Relaxed structures: Ta3Nb13

One point defect at a time was put into Ta3Nb13: Nb vacancy (site 2 of 7); Nb-on-Ta antisite (next to 6 Nb and 2 Ta). The perfect cell has 32 atoms. Its lattice was held, and the atoms relaxed.

A neutral Nb vacancy (site 2 of 7) in Ta3Nb13 (Amm2), 32-atom cell, relaxed in r2SCAN:
{"group": "Imm2", "cell": {"a": 9.339, "b": 13.207, "c": 9.348}, "sites": [["Nb", "2a", 0, 0, 0.0009], ["Nb", "2a", 0, 0, 0.5003], ["Nb", "2b", 0, 0.5, 0.9991], ["Nb", "4c", 0.2426, 0, 0.2568], ["Nb", "4c", 0.2443, 0, 0.7436], ["Nb", "4d", 0, 0.1279, 0.2441], ["Nb", "4d", 0, 0.2435, 0.4994], ["Nb", "4d", 0, 0.3813, 0.2623], ["Nb", "8e", 0.2382, 0.3809, 0.4997], ["Nb", "8e", 0.2452, 0.3725, 0], ["Nb", "8e", 0.2496, 0.2495, 0.2495], ["Ta", "4d", 0, 0.1279, 0.7559], ["Ta", "4d", 0, 0.2518, 0.9997], ["Ta", "4d", 0, 0.3818, 0.7368]]}

A neutral Nb vacancy (site 2 of 7) in Ta3Nb13 (Amm2), 32-atom cell, relaxed in PBEsol:
{"group": "Imm2", "cell": {"a": 9.256, "b": 13.09, "c": 9.263}, "sites": [["Nb", "2a", 0, 0, 0.0009], ["Nb", "2a", 0, 0, 0.5004], ["Nb", "2b", 0, 0.5, 0.9992], ["Nb", "4c", 0.2429, 0, 0.2565], ["Nb", "4c", 0.245, 0, 0.7439], ["Nb", "4d", 0, 0.1275, 0.2449], ["Nb", "4d", 0, 0.2439, 0.4992], ["Nb", "4d", 0, 0.3807, 0.2612], ["Nb", "8e", 0.2389, 0.3806, 0.4997], ["Nb", "8e", 0.2453, 0.3726, 0], ["Nb", "8e", 0.2495, 0.2495, 0.2495], ["Ta", "4d", 0, 0.1276, 0.7553], ["Ta", "4d", 0, 0.2512, 0.9998], ["Ta", "4d", 0, 0.3812, 0.7376]]}

A neutral Nb-on-Ta antisite (next to 6 Nb and 2 Ta) in Ta3Nb13 (Amm2), 32-atom cell, relaxed in r2SCAN:
{"group": "Imm2", "cell": {"a": 9.339, "b": 13.207, "c": 9.348}, "sites": [["Nb", "2a", 0, 0, 0.0009], ["Nb", "2a", 0, 0, 0.4996], ["Nb", "2b", 0, 0.5, 0.4989], ["Nb", "4c", 0.2476, 0.5, 0.2478], ["Nb", "4c", 0.2488, 0.5, 0.7519], ["Nb", "4d", 0, 0.1248, 0.2494], ["Nb", "4d", 0, 0.2498, 0.4992], ["Nb", "4d", 0, 0.2519, 0.0004], ["Nb", "4d", 0, 0.3746, 0.2505], ["Nb", "8e", 0.2492, 0.1254, 0.4996], ["Nb", "8e", 0.2494, 0.2502, 0.2498], ["Nb", "8e", 0.2494, 0.1247, 0.9999], ["Ta", "2b", 0, 0.5, 0.9997], ["Ta", "4d", 0, 0.1246, 0.7507], ["Ta", "4d", 0, 0.3746, 0.7487]]}

A neutral Nb-on-Ta antisite (next to 6 Nb and 2 Ta) in Ta3Nb13 (Amm2), 32-atom cell, relaxed in PBEsol:
{"group": "Imm2", "cell": {"a": 9.256, "b": 13.09, "c": 9.263}, "sites": [["Nb", "2a", 0, 0, 0.0007], ["Nb", "2a", 0, 0, 0.4994], ["Nb", "2b", 0, 0.5, 0.499], ["Nb", "4c", 0.2478, 0.5, 0.2481], ["Nb", "4c", 0.2491, 0.5, 0.7516], ["Nb", "4d", 0, 0.1248, 0.2494], ["Nb", "4d", 0, 0.2499, 0.4992], ["Nb", "4d", 0, 0.2516, 0.0004], ["Nb", "4d", 0, 0.3746, 0.2505], ["Nb", "8e", 0.2492, 0.1255, 0.4997], ["Nb", "8e", 0.2493, 0.2501, 0.2498], ["Nb", "8e", 0.2494, 0.1247, 0.9999], ["Ta", "2b", 0, 0.5, 0], ["Ta", "4d", 0, 0.1246, 0.7506], ["Ta", "4d", 0, 0.3746, 0.7488]]}
